Relaxed structures: Ag2CuSnSe4

One point defect at a time was put into Ag2CuSnSe4: Sn vacancy; Cu-on-Sn antisite; Ag interstitial. The perfect cell has 32 atoms. Its lattice was held, and the atoms relaxed.

A neutral Sn vacancy in Ag2CuSnSe4 (I-4), 32-atom cell, relaxed in r2SCAN:
{"group": "I-4", "cell": {"a": 8.431, "c": 22.938}, "sites": [["Ag", "4e", 0, 0, 0.2488], ["Ag", "4f", 0, 0.5, 0.5118], ["Ag", "8g", 0.2343, 0.7489, 0.6198], ["Cu", "8g", 0.2391, 0.2501, 0.621], ["Se", "8g", 0.0156, 0.7473, 0.3172], ["Se", "8g", 0.0156, 0.2513, 0.0643], ["Se", "8g", 0.0163, 0.7445, 0.8185], ["Se", "8g", 0.0205, 0.2278, 0.5597], ["Sn", "2a", 0, 0, 0], ["Sn", "2c", 0, 0.5, 0.25], ["Sn", "2d", 0, 0.5, 0.75]]}

A neutral Sn vacancy in Ag2CuSnSe4 (I-4), 32-atom cell, relaxed in PBEsol:
{"group": "I-4", "cell": {"a": 8.309, "c": 22.916}, "sites": [["Ag", "4e", 0, 0, 0.2481], ["Ag", "4f", 0, 0.5, 0.5134], ["Ag", "8g", 0.2331, 0.7467, 0.6187], ["Cu", "8g", 0.2378, 0.2474, 0.6196], ["Se", "8g", 0.0128, 0.7527, 0.3182], ["Se", "8g", 0.0144, 0.2574, 0.064], ["Se", "8g", 0.0173, 0.748, 0.8201], ["Se", "8g", 0.0186, 0.218, 0.5567], ["Sn", "2a", 0, 0, 0], ["Sn", "2c", 0, 0.5, 0.25], ["Sn", "2d", 0, 0.5, 0.75]]}

A neutral Cu-on-Sn antisite in Ag2CuSnSe4 (I-4), 32-atom cell, relaxed in r2SCAN:
{"group": "I-4", "cell": {"a": 8.431, "c": 22.938}, "sites": [["Ag", "4e", 0, 0, 0.2486], ["Ag", "4f", 0, 0.5, 0.508], ["Ag", "8g", 0.2383, 0.7482, 0.6213], ["Cu", "2b", 0, 0, 0.5], ["Cu", "8g", 0.244, 0.2477, 0.6219], ["Se", "8g", 0.0148, 0.7475, 0.3166], ["Se", "8g", 0.0152, 0.2505, 0.0644], ["Se", "8g", 0.0181, 0.744, 0.8183], ["Se", "8g", 0.0204, 0.2277, 0.5604], ["Sn", "2a", 0, 0, 0], ["Sn", "2c", 0, 0.5, 0.25], ["Sn", "2d", 0, 0.5, 0.75]]}

A neutral Cu-on-Sn antisite in Ag2CuSnSe4 (I-4), 32-atom cell, relaxed in PBEsol:
{"group": "I-4", "cell": {"a": 8.309, "c": 22.916}, "sites": [["Ag", "4e", 0, 0, 0.2485], ["Ag", "4f", 0, 0.5, 0.5074], ["Ag", "8g", 0.2399, 0.7477, 0.6216], ["Cu", "2b", 0, 0, 0.5], ["Cu", "8g", 0.244, 0.247, 0.6219], ["Se", "8g", 0.0135, 0.7522, 0.3174], ["Se", "8g", 0.0143, 0.2549, 0.065], ["Se", "8g", 0.0175, 0.7485, 0.8191], ["Se", "8g", 0.018, 0.2293, 0.5605], ["Sn", "2a", 0, 0, 0], ["Sn", "2c", 0, 0.5, 0.25], ["Sn", "2d", 0, 0.5, 0.75]]}

A neutral Ag interstitial in Ag2CuSnSe4 (I-4), 32-atom cell, relaxed in r2SCAN:
33
Lattice="5.9617 -5.9617 0 5.9617 5.9617 0 0 5.9617 11.4692" pbc="T T T"
Cu 8.943 2.981 0.018
Ag 5.962 5.962 0.309
Se 7.524 -1.633 1.296
Se 4.4 1.633 1.296
Se 10.307 1.639 1.426
Se 7.578 4.322 1.426
Sn 5.964 -2.939 2.857
Ag 3.031 0.048 2.854
Ag 8.892 -0.048 2.854
Sn 5.96 2.939 2.857
Se 1.384 1.444 4.332
Se 4.578 4.518 4.332
Se 4.608 -1.384 4.38
Se 7.315 1.384 4.38
Ag 8.943 2.981 5.617
Cu 5.962 5.962 5.566
Ag 2.981 2.981 5.707
Cu 5.962 0 5.768
Se 4.605 1.456 7.062
Se 1.357 4.505 7.062
Se 7.409 4.745 7.068
Se 4.514 7.178 7.068
Ag 8.943 2.981 8.465
Ag 6.064 2.984 8.614
Sn 2.975 5.744 8.603
Sn 8.949 6.18 8.603
Ag 5.86 8.94 8.614
Se 7.576 1.373 10.17
Se 4.412 4.309 10.151
Se 10.309 4.589 10.17
Se 7.512 7.614 10.151
Cu 8.943 2.981 11.391
Ag 5.962 5.962 11.462

A neutral Ag interstitial in Ag2CuSnSe4 (I-4), 32-atom cell, relaxed in PBEsol:
33
Lattice="5.8751 -5.8751 0 5.8751 5.8751 0 0 5.8751 11.458" pbc="T T T"
Ag 5.875 5.875 0.338
Se 7.436 -1.582 1.274
Se 4.314 1.582 1.274
Se 10.128 1.597 1.412
Se 7.497 4.278 1.412
Ag 2.998 0.046 2.849
Ag 8.752 -0.046 2.849
Sn 5.875 -2.888 2.853
Sn 5.875 2.888 2.853
Se 1.401 1.412 4.333
Se 4.474 4.463 4.333
Se 4.501 -1.353 4.398
Se 7.249 1.353 4.398
Cu 5.875 5.875 5.542
Ag 2.938 2.938 5.713
Ag 8.813 2.938 5.676
Cu 5.875 0 5.752
Se 4.551 1.454 7.039
Se 1.324 4.421 7.039
Se 7.26 4.633 7.039
Se 4.49 7.117 7.039
Ag 8.813 2.938 8.508
Ag 5.969 2.93 8.605
Sn 2.935 5.684 8.586
Sn 8.815 6.066 8.586
Ag 5.781 8.82 8.605
Se 4.376 4.242 10.143
Se 7.374 7.508 10.143
Se 7.415 1.367 10.182
Se 10.21 4.508 10.182
Cu 8.813 2.938 11.352
Ag 5.875 5.875 11.447
Cu 2.938 2.938 11.452
